Computed properties of MgCuTe2 (P3m1)

This crystal was modelled from MgMnTe2 (P3m1; itself made from MgTe by substitution) by replacing Mn by Cu.

Method
The geometry is from PBEsol (VASP, 500 eV cutoff) under symmetry constraints. Values from the machine-learned potential PET-OMat-S follow a separate relaxation.

Computing times, on virtual CPUs of a shared server
Method | k-points | One run
PBEsol (VASP) | 9×9×2 | 3.3 min on 6 CPUs
PET-OMat-S | n/a | under 1 s on 1 CPU
One run is the wall time to compute the 12-atom cell from scratch, at fixed geometry with those k-points, plus any analysis of its bands, orbitals and charges, which differs between methods.

The density of states is a broadened average over interpolated bands, and can be 20% or more from the value at the Fermi level itself.

Structure
Trigonal, P3m1 (No. 156), with a = 4.250 Å, c = 21.823 Å
Mg 1b (1/3, 2/3, 0.1642), 1c (2/3, 1/3, 0.6809), 1b (1/3, 2/3, 1/2)
Cu 1c (2/3, 1/3, 0.3273), 1c (2/3, 1/3, 0.9925), 1b (1/3, 2/3, 0.8398)
Te 1c (2/3, 1/3, 0.1075), 1b (1/3, 2/3, 0.2914), 1c (2/3, 1/3, 0.4440), 1b (1/3, 2/3, 0.6270), 1c (2/3, 1/3, 0.8093), 1b (1/3, 2/3, 0.9563)

Properties
Formation energy (eV/atom): PBEsol gives −0.318, PET-OMat-S gives −0.377
Volume per atom (Å³): PBEsol gives 28.45, PET-OMat-S gives 29.74
Bulk modulus (GPa): PET-OMat-S gives 40
Density of states within 0.4 eV of E_F (states/eV per atom): PBEsol gives 0.54

It has no band gap in PBEsol, and the states at the Fermi level are mainly Te p and Cu d.

Stability
At 0 K, PET-OMat-S finds no imaginary vibration in a supercell of 48 atoms.